Relaxed structures: LiAsF6

Biaxial strain was applied to LiAsF6 in the (0001) plane. Positive strain is tensile. Indices refer to the conventional cell of the ordered crystal (R-3). The atoms and the rest of the lattice relaxed, so that the only stress is the imposed one.

LiAsF6 (R-3), relaxed in LDA (GPAW) (doubtful: the pseudopotential, basis or grid may have caused an error):
{"group": "R-3", "cell": {"a": 4.763, "c": 12.958}, "sites": [["As", "3a", 0, 0, 0], ["F", "18f", 0.0181, 0.3081, 0.078], ["Li", "3b", 0, 0, 0.5]]}

LiAsF6 (R-3), -1.6% biaxial strain in the (0001) plane, relaxed in r2SCAN (VASP) (doubtful: two programs disagree under PBEsol):
{"group": "R-3", "cell": {"a": 4.81, "c": 13.148}, "sites": [["As", "3a", 0, 0, 0], ["F", "18f", 0.0256, 0.3859, 0.7435], ["Li", "3b", 0, 0, 0.5]]}

LiAsF6 (R-3), -1.6% biaxial strain in the (0001) plane, relaxed in PBEsol (Quantum ESPRESSO) (doubtful: two programs disagree under PBEsol):
{"group": "R-3", "cell": {"a": 4.987, "c": 13.303}, "sites": [["As", "3a", 0, 0, 0], ["F", "18f", 0.026, 0.627, 0.7436], ["Li", "3b", 0, 0, 0.5]]}

LiAsF6 (R-3), -0.8% biaxial strain in the (0001) plane, relaxed in r2SCAN (VASP) (doubtful: two programs disagree under PBEsol):
{"group": "R-3", "cell": {"a": 4.849, "c": 13.089}, "sites": [["As", "3a", 0, 0, 0], ["F", "18f", 0.0262, 0.6362, 0.7438], ["Li", "3b", 0, 0, 0.5]]}

LiAsF6 (R-3), -0.8% biaxial strain in the (0001) plane, relaxed in PBEsol (Quantum ESPRESSO) (doubtful: two programs disagree under PBEsol):
{"group": "R-3", "cell": {"a": 5.027, "c": 13.251}, "sites": [["As", "3a", 0, 0, 0], ["F", "18f", 0.0265, 0.4037, 0.7438], ["Li", "3b", 0, 0, 0.5]]}

LiAsF6 (R-3), +0.8% biaxial strain in the (0001) plane, relaxed in r2SCAN (VASP) (doubtful: two programs disagree under PBEsol):
{"group": "R-3", "cell": {"a": 4.927, "c": 12.984}, "sites": [["As", "3a", 0, 0, 0], ["F", "18f", 0.0273, 0.6287, 0.7442], ["Li", "3b", 0, 0, 0.5]]}

LiAsF6 (R-3), +0.8% biaxial strain in the (0001) plane, relaxed in PBEsol (Quantum ESPRESSO) (doubtful: two programs disagree under PBEsol):
{"group": "R-3", "cell": {"a": 5.108, "c": 13.149}, "sites": [["As", "3a", 0, 0, 0], ["F", "18f", 0.0276, 0.4132, 0.7443], ["Li", "3b", 0, 0, 0.5]]}

LiAsF6 (R-3), +1.6% biaxial strain in the (0001) plane, relaxed in r2SCAN (VASP) (doubtful: two programs disagree under PBEsol):
{"group": "R-3", "cell": {"a": 4.966, "c": 12.931}, "sites": [["As", "3a", 0, 0, 0], ["F", "18f", 0.0278, 0.6245, 0.7444], ["Li", "3b", 0, 0, 0.5]]}

LiAsF6 (R-3), +1.6% biaxial strain in the (0001) plane, relaxed in PBEsol (Quantum ESPRESSO) (doubtful: two programs disagree under PBEsol):
{"group": "R-3", "cell": {"a": 5.149, "c": 13.094}, "sites": [["As", "3a", 0, 0, 0], ["F", "18f", 0.0284, 0.6106, 0.7445], ["Li", "3b", 0, 0, 0.5]]}

LiAsF6 (R-3), +1.6% biaxial strain in the (0001) plane, relaxed in LDA (GPAW) (doubtful: the pseudopotential, basis or grid may have caused an error):
{"group": "R-3", "cell": {"a": 4.839, "c": 12.827}, "sites": [["As", "3a", 0, 0, 0], ["F", "18f", 0.0246, 0.3068, 0.0785], ["Li", "3b", 0, 0, 0.5]]}

LiAsF6 (R-3), +1.6% biaxial strain in the (0001) plane, other dimensions held, relaxed in r2SCAN (VASP) (doubtful: two programs disagree under PBEsol):
{"group": "R-3", "cell": {"a": 4.966, "c": 13.039}, "sites": [["As", "3a", 0, 0, 0], ["F", "18f", 0.0274, 0.6234, 0.7439], ["Li", "3b", 0, 0, 0.5]]}

LiAsF6 (R-3), +1.6% biaxial strain in the (0001) plane, other dimensions held, relaxed in PBEsol (Quantum ESPRESSO) (doubtful: two programs disagree under PBEsol):
{"group": "R-3", "cell": {"a": 5.149, "c": 13.197}, "sites": [["As", "3a", 0, 0, 0], ["F", "18f", 0.0278, 0.6086, 0.744], ["Li", "3b", 0, 0, 0.5]]}
